Computed properties of La4BiSbO4 (P4/nmm)

La4BiSbO4 was derived from La2BiO2 (I4/mmm) by making a 2 + 2 superlattice of Bi and Sb (001) planes (on the ordered crystal's own axes).

How was it computed?
VASP relaxed the cell in r2SCAN, with PBE PAW potentials (O, Sb, La, Bi_d), a 520 eV cutoff, Gaussian smearing of 0.1 eV. A copy was also relaxed with PBEsol (VASP) and the machine-learned potential MACE-MPA-0.

Computing times, on virtual CPUs of a shared server
Method | k-points | One run
r2SCAN (VASP) | 8×8×1 | 4.4 min on 16 CPUs
PBEsol (VASP) | 8×8×1 | 4.7 min on 12 CPUs
MS2 (VASP) | 8×8×1 | 33 min on 8 CPUs
MACE-MPA-0 | n/a | under 1 s on 1 CPU
One run is the wall time to compute the 20-atom cell from scratch, at fixed geometry with those k-points, plus any analysis of its bands, orbitals and charges, which differs between methods.

The density of states is a broadened average over interpolated bands, and can be 20% or more from the value at the Fermi level itself. The orbitals' densities at the program's own Fermi level add up to more than the r2SCAN density of states. Two such values in three are over 10% too low, and some by half.

Where are the atoms?
The crystal is tetragonal, P4/nmm (No. 129, origin choice 1), with a = 4.062 Å, c = 28.293 Å. Its sites are O 2b (0, 0, 1/2), 2a (0, 0, 0), 4f (0, 0, 0.2533); La 2c (1/2, 0, 0.4569), 2c (0, 1/2, 0.0431), 2c (0, 1/2, 0.2111), 2c (1/2, 0, 0.2973); Sb 2c (0, 1/2, 0.3764); Bi 2c (1/2, 0, 0.1264).

What does the calculation predict?
Method | Formation energy (eV/atom) | Volume per atom (Å³) | Bulk modulus (GPa) | Density of states within 0.4 eV of E_F (states/eV per atom)
r2SCAN | −2.988 | 23.34 | n/a | 0.17
PBEsol | −2.762 | 22.55 | n/a | 0.17
MACE-MPA-0 | −2.827 | 23.22 | 70 | n/a

It has no band gap in r2SCAN, and the states at the Fermi level are mainly Sb p and Bi p.

What is known of its stability?
At 0 K, MACE-MPA-0 finds no imaginary vibration in a supercell of 80 atoms.